Relaxed structures: Au2HgSiTe4

In Au2HgSiTe4, every Si atom was replaced by Ge or Sn. Each began in the structure of Au2HgSiTe4, and the atoms and the lattice relaxed within its symmetry.

Au2HgSiTe4 (I-42m), relaxed in optB88-vdW (SIESTA):
{"group": "I-42m", "cell": {"a": 6.402, "c": 12.452}, "sites": [["Au", "4d", 0, 0.5, 0.25], ["Hg", "2a", 0, 0, 0], ["Si", "2b", 0, 0, 0.5], ["Te", "8i", 0.2312, 0.2312, 0.625]]}

Au2HgGeTe4 (I-42m), relaxed in PBEsol (our DFT code):
{"group": "I-42m", "cell": {"a": 6.35, "c": 12.292}, "sites": [["Au", "4d", 0, 0.5, 0.25], ["Ge", "2b", 0, 0, 0.5], ["Hg", "2a", 0, 0, 0], ["Te", "8i", 0.2375, 0.2375, 0.6299]]}

Au2HgGeTe4 (I-42m), relaxed in HSE06 (our DFT code):
{"group": "I-42m", "cell": {"a": 6.367, "c": 12.463}, "sites": [["Au", "4d", 0, 0.5, 0.25], ["Ge", "2b", 0, 0, 0.5], ["Hg", "2a", 0, 0, 0], ["Te", "8i", 0.2341, 0.2341, 0.6273]]}

Au2HgSnTe4 (I-42m), relaxed in PBEsol (our DFT code):
{"group": "I-42m", "cell": {"a": 6.424, "c": 12.617}, "sites": [["Au", "4d", 0, 0.5, 0.25], ["Hg", "2a", 0, 0, 0], ["Sn", "2b", 0, 0, 0.5], ["Te", "8i", 0.2495, 0.2495, 0.6346]]}

Au2HgSnTe4 (I-42m), relaxed in HSE06 (our DFT code):
{"group": "I-42m", "cell": {"a": 6.452, "c": 12.766}, "sites": [["Au", "4d", 0, 0.5, 0.25], ["Hg", "2a", 0, 0, 0], ["Sn", "2b", 0, 0, 0.5], ["Te", "8i", 0.2459, 0.2459, 0.6318]]}

Au2HgSnTe4 (I-42m), relaxed in optB88-vdW (SIESTA):
{"group": "I-42m", "cell": {"a": 6.568, "c": 12.757}, "sites": [["Au", "4d", 0, 0.5, 0.25], ["Hg", "2a", 0, 0, 0], ["Sn", "2b", 0, 0, 0.5], ["Te", "8i", 0.2488, 0.2488, 0.1338]]}

Au2HgGeTe4 (I-42m), held on the lattice of Au2HgSiTe4, relaxed in r2SCAN (our DFT code):
{"group": "I-42m", "cell": {"a": 6.353, "c": 12.273}, "sites": [["Au", "4d", 0, 0.5, 0.25], ["Ge", "2b", 0, 0, 0.5], ["Hg", "2a", 0, 0, 0], ["Te", "8i", 0.2351, 0.2351, 0.6285]]}

Au2HgGeTe4 (I-42m), held on the lattice of Au2HgSiTe4, relaxed in PBEsol (our DFT code):
{"group": "I-42m", "cell": {"a": 6.307, "c": 12.161}, "sites": [["Au", "4d", 0, 0.5, 0.25], ["Ge", "2b", 0, 0, 0.5], ["Hg", "2a", 0, 0, 0], ["Te", "8i", 0.2377, 0.2377, 0.6296]]}

Au2HgGeTe4 (I-42m), held on the lattice of Au2HgSiTe4, relaxed in HSE06 (our DFT code):
{"group": "I-42m", "cell": {"a": 6.323, "c": 12.354}, "sites": [["Au", "4d", 0, 0.5, 0.25], ["Ge", "2b", 0, 0, 0.5], ["Hg", "2a", 0, 0, 0], ["Te", "8i", 0.2345, 0.2345, 0.6272]]}
